Relaxed structures: MnFe3Co3Pt

Biaxial strain was applied to MnFe3Co3Pt in the (010) plane. Positive strain is tensile. Indices refer to the conventional cell of the ordered crystal (Pmm2). The atoms and the rest of the lattice relaxed, so that the only stress is the imposed one.

MnFe3Co3Pt (Pmm2), spin-polarized, relaxed in r2SCAN (VASP):
{"group": "Pmm2", "cell": {"a": 2.857, "b": 4.169, "c": 8.258}, "sites": [["Co", "1a", 0, 0, 0.497], ["Co", "1a", 0, 0, 0.9994], ["Co", "1b", 0, 0.5, 0.7659], ["Fe", "1c", 0.5, 0, 0.2429], ["Fe", "1c", 0.5, 0, 0.751], ["Fe", "1d", 0.5, 0.5, 0.9931], ["Mn", "1b", 0, 0.5, 0.2451], ["Pt", "1d", 0.5, 0.5, 0.5056]]}

MnFe3Co3Pt (Pmm2), spin-polarized, relaxed in PBEsol (VASP):
{"group": "Pmm2", "cell": {"a": 2.799, "b": 4.08, "c": 8.133}, "sites": [["Co", "1a", 0, 0, 0.0007], ["Co", "1a", 0, 0, 0.5146], ["Co", "1b", 0, 0.5, 0.7628], ["Fe", "1c", 0.5, 0, 0.2474], ["Fe", "1c", 0.5, 0, 0.7529], ["Fe", "1d", 0.5, 0.5, 0.9942], ["Mn", "1b", 0, 0.5, 0.236], ["Pt", "1d", 0.5, 0.5, 0.4914]]}

MnFe3Co3Pt (Pmm2), spin-polarized, relaxed in BEEF-vdW (VASP):
{"group": "Pmm2", "cell": {"a": 2.878, "b": 4.171, "c": 8.272}, "sites": [["Co", "1a", 0, 0, 0.4975], ["Co", "1a", 0, 0, 0.9993], ["Co", "1b", 0, 0.5, 0.7684], ["Fe", "1c", 0.5, 0, 0.2443], ["Fe", "1c", 0.5, 0, 0.7481], ["Fe", "1d", 0.5, 0.5, 0.9963], ["Mn", "1b", 0, 0.5, 0.2432], ["Pt", "1d", 0.5, 0.5, 0.5031]]}

MnFe3Co3Pt (Pmm2), +0.8% biaxial strain in the (010) plane, spin-polarized, relaxed in r2SCAN (VASP):
{"group": "Pmm2", "cell": {"a": 2.879, "b": 4.147, "c": 8.324}, "sites": [["Co", "1a", 0, 0, 0.497], ["Co", "1a", 0, 0, 0.9994], ["Co", "1b", 0, 0.5, 0.7657], ["Fe", "1c", 0.5, 0, 0.2427], ["Fe", "1c", 0.5, 0, 0.7513], ["Fe", "1d", 0.5, 0.5, 0.993], ["Mn", "1b", 0, 0.5, 0.2454], ["Pt", "1d", 0.5, 0.5, 0.5056]]}

MnFe3Co3Pt (Pmm2), +0.8% biaxial strain in the (010) plane, spin-polarized, relaxed in PBEsol (VASP):
{"group": "Pmm2", "cell": {"a": 2.821, "b": 4.055, "c": 8.199}, "sites": [["Co", "1a", 0, 0, 0.0008], ["Co", "1a", 0, 0, 0.5181], ["Co", "1b", 0, 0.5, 0.7618], ["Fe", "1c", 0.5, 0, 0.247], ["Fe", "1c", 0.5, 0, 0.7538], ["Fe", "1d", 0.5, 0.5, 0.9935], ["Mn", "1b", 0, 0.5, 0.2357], ["Pt", "1d", 0.5, 0.5, 0.4893]]}

MnFe3Co3Pt (Pmm2), +0.8% biaxial strain in the (010) plane, spin-polarized, relaxed in BEEF-vdW (VASP):
{"group": "Pmm2", "cell": {"a": 2.901, "b": 4.149, "c": 8.339}, "sites": [["Co", "1a", 0, 0, 0.4975], ["Co", "1a", 0, 0, 0.9994], ["Co", "1b", 0, 0.5, 0.7683], ["Fe", "1c", 0.5, 0, 0.2442], ["Fe", "1c", 0.5, 0, 0.7478], ["Fe", "1d", 0.5, 0.5, 0.9959], ["Mn", "1b", 0, 0.5, 0.2436], ["Pt", "1d", 0.5, 0.5, 0.5032]]}

MnFe3Co3Pt (Pmm2), +1.6% biaxial strain in the (010) plane, spin-polarized, relaxed in r2SCAN (VASP):
{"group": "Pmm2", "cell": {"a": 2.902, "b": 4.124, "c": 8.39}, "sites": [["Co", "1a", 0, 0, 0.497], ["Co", "1a", 0, 0, 0.9994], ["Co", "1b", 0, 0.5, 0.7654], ["Fe", "1c", 0.5, 0, 0.2425], ["Fe", "1c", 0.5, 0, 0.7517], ["Fe", "1d", 0.5, 0.5, 0.9928], ["Mn", "1b", 0, 0.5, 0.2457], ["Pt", "1d", 0.5, 0.5, 0.5057]]}

MnFe3Co3Pt (Pmm2), +1.6% biaxial strain in the (010) plane, spin-polarized, relaxed in PBEsol (VASP):
{"group": "Pmm2", "cell": {"a": 2.843, "b": 4.028, "c": 8.264}, "sites": [["Co", "1a", 0, 0, 0.0007], ["Co", "1a", 0, 0, 0.5212], ["Co", "1b", 0, 0.5, 0.7611], ["Fe", "1c", 0.5, 0, 0.2463], ["Fe", "1c", 0.5, 0, 0.7545], ["Fe", "1d", 0.5, 0.5, 0.9932], ["Mn", "1b", 0, 0.5, 0.2356], ["Pt", "1d", 0.5, 0.5, 0.4875]]}

MnFe3Co3Pt (Pmm2), +1.6% biaxial strain in the (010) plane, spin-polarized, relaxed in BEEF-vdW (VASP):
{"group": "Pmm2", "cell": {"a": 2.924, "b": 4.128, "c": 8.405}, "sites": [["Co", "1a", 0, 0, 0.4976], ["Co", "1a", 0, 0, 0.9995], ["Co", "1b", 0, 0.5, 0.7682], ["Fe", "1c", 0.5, 0, 0.2442], ["Fe", "1c", 0.5, 0, 0.7478], ["Fe", "1d", 0.5, 0.5, 0.9957], ["Mn", "1b", 0, 0.5, 0.2438], ["Pt", "1d", 0.5, 0.5, 0.5032]]}

MnFe3Co3Pt (Pmm2), +2.4% biaxial strain in the (010) plane, spin-polarized, relaxed in r2SCAN (VASP):
{"group": "Pmm2", "cell": {"a": 2.925, "b": 4.098, "c": 8.456}, "sites": [["Co", "1a", 0, 0, 0.4969], ["Co", "1a", 0, 0, 0.9992], ["Co", "1b", 0, 0.5, 0.765], ["Fe", "1c", 0.5, 0, 0.2423], ["Fe", "1c", 0.5, 0, 0.7522], ["Fe", "1d", 0.5, 0.5, 0.9927], ["Mn", "1b", 0, 0.5, 0.2458], ["Pt", "1d", 0.5, 0.5, 0.5058]]}

MnFe3Co3Pt (Pmm2), +2.4% biaxial strain in the (010) plane, spin-polarized, relaxed in PBEsol (VASP):
{"group": "Pmm2", "cell": {"a": 2.865, "b": 4.001, "c": 8.329}, "sites": [["Co", "1a", 0, 0, 0.0004], ["Co", "1a", 0, 0, 0.524], ["Co", "1b", 0, 0.5, 0.7607], ["Fe", "1c", 0.5, 0, 0.2454], ["Fe", "1c", 0.5, 0, 0.7551], ["Fe", "1d", 0.5, 0.5, 0.993], ["Mn", "1b", 0, 0.5, 0.2356], ["Pt", "1d", 0.5, 0.5, 0.4859]]}

MnFe3Co3Pt (Pmm2), +2.4% biaxial strain in the (010) plane, spin-polarized, relaxed in BEEF-vdW (VASP):
{"group": "Pmm2", "cell": {"a": 2.947, "b": 4.104, "c": 8.471}, "sites": [["Co", "1a", 0, 0, 0.4977], ["Co", "1a", 0, 0, 0.9996], ["Co", "1b", 0, 0.5, 0.7681], ["Fe", "1c", 0.5, 0, 0.2441], ["Fe", "1c", 0.5, 0, 0.7476], ["Fe", "1d", 0.5, 0.5, 0.9955], ["Mn", "1b", 0, 0.5, 0.2441], ["Pt", "1d", 0.5, 0.5, 0.5032]]}

MnFe3Co3Pt (Pmm2), +2.4% biaxial strain in the (010) plane, other dimensions held, spin-polarized, relaxed in r2SCAN (VASP):
{"group": "Pmm2", "cell": {"a": 2.925, "b": 4.169, "c": 8.456}, "sites": [["Co", "1a", 0, 0, 0.4972], ["Co", "1a", 0, 0, 0.9994], ["Co", "1b", 0, 0.5, 0.7651], ["Fe", "1c", 0.5, 0, 0.2418], ["Fe", "1c", 0.5, 0, 0.752], ["Fe", "1d", 0.5, 0.5, 0.9919], ["Mn", "1b", 0, 0.5, 0.2464], ["Pt", "1d", 0.5, 0.5, 0.506]]}

MnFe3Co3Pt (Pmm2), +2.4% biaxial strain in the (010) plane, other dimensions held, spin-polarized, relaxed in PBEsol (VASP):
{"group": "Pmm2", "cell": {"a": 2.865, "b": 4.08, "c": 8.329}, "sites": [["Co", "1a", 0, 0, 0.0005], ["Co", "1a", 0, 0, 0.5167], ["Co", "1b", 0, 0.5, 0.7626], ["Fe", "1c", 0.5, 0, 0.2454], ["Fe", "1c", 0.5, 0, 0.7526], ["Fe", "1d", 0.5, 0.5, 0.9933], ["Mn", "1b", 0, 0.5, 0.238], ["Pt", "1d", 0.5, 0.5, 0.4909]]}

MnFe3Co3Pt (Pmm2), +2.4% biaxial strain in the (010) plane, other dimensions held, spin-polarized, relaxed in BEEF-vdW (VASP):
{"group": "Pmm2", "cell": {"a": 2.947, "b": 4.171, "c": 8.471}, "sites": [["Co", "1a", 0, 0, 0.4959], ["Co", "1a", 0, 0, 0.9994], ["Co", "1b", 0, 0.5, 0.7685], ["Fe", "1c", 0.5, 0, 0.2438], ["Fe", "1c", 0.5, 0, 0.7477], ["Fe", "1d", 0.5, 0.5, 0.9953], ["Mn", "1b", 0, 0.5, 0.2449], ["Pt", "1d", 0.5, 0.5, 0.5045]]}
